Tetragonal Ta2W2Re from first principles

This crystal was derived from Ta2W2Mo (I4mm; itself made from W by substitution) by replacing Mo by Re.

We optimised the atoms and lattice with plane-wave r2SCAN in our DFT code, keeping the symmetry. For comparison we relaxed it with PBEsol (our DFT code) and the machine-learned potential PET-OMAD-S.

Computing times, on virtual CPUs of a shared Intel Xeon server
Method | k-points | One run
r2SCAN (our DFT code) | 11×11×11 | 4.7 min on 1 CPU
PBEsol (our DFT code) | 11×11×11 | 2.6 min on 1 CPU
MS-B86bl (VASP) | 11×11×11 | not given
r2SCAN+SOC (our DFT code) | 11×11×11 | 2.3 min on 4 CPUs
HISS+SOC (our DFT code) | 9×9×9 | 5.2 min on 16 CPUs
HSE06 (our DFT code) | 9×9×9 | 2.4 min on 6 CPUs
PET-OMAD-S | n/a | 1.6 s on 1 CPU
One run is the wall time to compute the 5-atom cell from scratch, at fixed geometry with those k-points, plus any analysis of its bands, orbitals and charges, which differs between methods.

The density of states is a broadened average over interpolated bands, and can be 20% or more from the value at the Fermi level itself.

Property | r2SCAN | PBEsol | PET-OMAD-S
Formation energy (eV/atom) | −0.215 | −0.180 | −0.152
Volume per atom (Å³) | 16.39 | 16.14 | 16.15
Bulk modulus (GPa) | n/a | 289 | 257
Density of states at E_F (states/eV per atom) | 0.33 | 0.34 | n/a
Shear modulus (GPa) | n/a | 131 | 100
Debye temperature from elasticity (K) | n/a | 348 | 304
Highest phonon at Γ (cm⁻¹) | 215 | 212 | 204

It has no band gap in r2SCAN, and the states at the Fermi level are mainly W d and Ta d. It has none in HISS+SOC or HSE06 either.

At 0 K, r2SCAN finds no imaginary vibration at the zone centre.

The crystal is tetragonal (I4mm). Its primitive cell in extended XYZ format, in Å:
5
Lattice="3.1931 0 0 0 0 -3.1931 1.5966 8.0367 1.5966" pbc="T T T"
Re 3.193 6.389 0
Ta 1.597 8.031 -1.597
Ta 3.193 3.201 0
W 1.597 1.605 -1.597
W 1.597 4.885 -1.597